Computed properties of NaLaHfO4 (P4/nmm)

This crystal was modelled from NaLaTiO4 (P4/nmm) by replacing Ti by Hf.

How was it computed?
Our DFT code relaxed the cell in r2SCAN, with our DFT code's soft PAW datasets, plane waves to 500 eV, Gaussian smearing of 0.02 eV. That geometry also served for G0W0@r2SCAN (VASP). A copy was also relaxed with PBEsol (our DFT code).

Computing times, on virtual CPUs of a shared AMD EPYC server
Method | k-points | One run
r2SCAN (our DFT code) | 7×7×2 | 72 s on 1 CPU
PBEsol (our DFT code) | 7×7×2 | 28 s on 1 CPU
r2SCAN+D3(BJ) (our DFT code) | 7×7×2 | 32 s on 1 CPU
HSE06 (our DFT code) | 4×4×1 | 77 s on 1 CPU
DD-r2SCANH (our DFT code) | 4×4×1 | 72 s on 1 CPU
G0W0@r2SCAN (VASP) | 4×4×1 | not given
evGW0@r2SCAN (VASP) | 4×4×1 | not given
G0W0+BSE (VASP) | 6×6×2 | not given
One run is the wall time to compute the 14-atom cell from scratch, at fixed geometry with those k-points, plus any analysis of its bands, orbitals and charges, which differs between methods. One run of DD-r2SCANH (our DFT code) leaves out the run for its permittivity. The time of a method with +BSE in its name includes its semilocal bands and screening, but not the run whose gap it borrows.

The G0W0@r2SCAN gap is rough, as its basis and k-mesh aren't fully converged.

Where are the atoms?
{"space_group": "P4/nmm (No. 129, origin choice 1)", "abc_angstrom": [3.9, 3.9, 13.672], "angles": [90, 90, 90], "sites": [["O", "2c", 0, 0.5, 0.4339], ["O", "2c", 0, 0.5, 0.0939], ["O", "4f", 0, 0, 0.2765], ["Na", "2c", 0.5, 0, 0.0696], ["Hf", "2c", 0, 0.5, 0.2336], ["La", "2c", 0.5, 0, 0.3972]]}

What is known of its stability?
At 0 K, r2SCAN finds it unstable, with imaginary vibration at the zone centre (down to 70i cm⁻¹).

What does the calculation predict?
Property | r2SCAN | G0W0@r2SCAN | PBEsol
Band gap (eV) | 3.76 | 5.42 | 3.28
Formation energy (eV/atom) | −3.304 | n/a | −3.089
Volume per atom (Å³) | 14.85 | n/a | 14.66
Harmonic-mean electron mass (m_e) | 1.013 | n/a | 1.020
Long-wavelength refractive index | 1.92 | n/a | 2.00
Highest TO phonon at Γ (cm⁻¹) | 784 | n/a | 769

In r2SCAN the gap is indirect; the valence edge is mainly O p; the conduction edge is mainly La d and La f. The self-consistent evGW0@r2SCAN in the program VASP gives a band gap of 5.37 eV.